Computed properties of LiCu2Pd2In (P-4m2)

LiCu2Pd2In was derived from MgCu4In (F-43m) by replacing Mg by Li, then making a 2 + 2 superlattice of Cu and Pd (001) planes.

How was it computed?
The geometry is from r2SCAN (VASP, 520 eV cutoff) under symmetry constraints. Values from the machine-learned potential PET-MAD-S 1.6 follow a separate relaxation.

Computing times, on virtual CPUs of a shared Intel Xeon server
Method | k-points | One run
r2SCAN (VASP) | 6×6×4 | 4.2 min on 12 CPUs
PET-MAD-S 1.6 | n/a | under 1 s on 1 CPU
One run is the wall time to compute the 12-atom cell from scratch, at fixed geometry with those k-points, plus any analysis of its bands, orbitals and charges, which differs between methods.

The density of states is a broadened average over interpolated bands, and can be 20% or more from the value at the Fermi level itself.

Where are the atoms?
The crystal is tetragonal (P-4m2). Its primitive cell in POSCAR format:
LiCu2Pd2In
1.0
5.1652 0 0
0 5.1652 0
0 0 7.0074
Li Pd Cu In
2 4 4 2
Direct
0 0 0
0.5 0.5 0.5
0 0.7504 0.3576
0.2496 0 0.6424
0 0.2496 0.3576
0.7504 0 0.6424
0.5 0.2517 0.8889
0.7483 0.5 0.1111
0.5 0.7483 0.8889
0.2517 0.5 0.1111
0.5 0 0.2634
0 0.5 0.7366

What does the calculation predict?
Property | r2SCAN | PET-MAD-S 1.6
Formation energy (eV/atom) | −0.234 | −0.227
Volume per atom (Å³) | 15.58 | 15.53
Density of states within 0.4 eV of E_F (states/eV per atom) | 0.35 | n/a

It has no band gap in r2SCAN.

What is known of its stability?
At 0 K, PET-MAD-S 1.6 finds it unstable, with imaginary vibration at the zone centre (down to 32i cm⁻¹).